CdSnSe (P3m1)

This crystal was modelled from HgSnSe (P3m1) by replacing Hg by Cd.

How was it computed?
Our DFT code relaxed the cell in r2SCAN, with our DFT code's soft PAW datasets, plane waves to 500 eV, Gaussian smearing of 0.1 eV. That geometry also served for RPA@r2SCAN (VASP). A copy was also relaxed with the hybrid HSE06 (our DFT code) and PBEsol (our DFT code).

Computing times, on virtual CPUs of a shared AMD EPYC server
Method | k-points | One run
r2SCAN (our DFT code) | 10×10×7 | 39 s on 1 CPU
r2SCAN (VASP) | 10×10×7 | not given
PBEsol (our DFT code) | 10×10×7 | 27 s on 1 CPU
MS-PBEl (VASP) | 10×10×7 | not given
r2SCAN+SOC (our DFT code) | 10×10×7 | 81 s on 1 CPU
HISS (our DFT code) | 10×10×7 | 59 s on 6 CPUs
HSE06 (our DFT code) | 10×10×7 | 50 s on 6 CPUs
RPA@r2SCAN (VASP) | n/a | not given
One run is the wall time to compute the 3-atom cell from scratch, at fixed geometry with those k-points, plus any analysis of its bands, orbitals and charges, which differs between methods. The RPA's time for a cell covers about twenty starts of its program, on the primitive cell and several k-meshes, which count as one run.

The RPA's numerical error is about 5 meV per atom in a crystal with a clear gap and 15 in one without, or at times three times that, so it doesn't resolve smaller differences. HSE06 tends to make a metal's bands too wide and its moments too large, so a GGA is often nearer to measurement. The density of states is a broadened average over interpolated bands, and can be 20% or more from the value at the Fermi level itself.

What does the calculation predict?
Property | Method and value
Formation energy (eV/atom) | r2SCAN gives −0.217, HSE06 gives −0.186, PBEsol gives −0.216, RPA@r2SCAN gives −0.198
Volume per atom (Å³) | r2SCAN gives 25.81, HSE06 gives 25.94, PBEsol gives 24.87
Bulk modulus (GPa) | HSE06 gives 41, PBEsol gives 49
Density of states at E_F (states/eV per atom) | r2SCAN gives 0.32, HSE06 gives 0.29, PBEsol gives 0.34
Shear modulus (GPa) | HSE06 gives 18, PBEsol gives 19
Debye temperature from elasticity (K) | HSE06 gives 185, PBEsol gives 190

It has no band gap in r2SCAN. It has none in HISS or HSE06 either. The machine-learned potential SevenNet-l3i5 has no result, as it relaxes the parent to another structure.

What is known of its stability?
At 0 K, r2SCAN finds no imaginary vibration at the zone centre.

Where are the atoms?
The crystal is trigonal (P3m1). Its primitive cell in POSCAR format:
CdSnSe
1.0
4.0281 0 0
-2.0141 3.4884 0
0 0 5.5112
Se Sn Cd
1 1 1
Direct
0.6667 0.3333 0.6612
0.3333 0.6667 0.3354
0 0 0.9704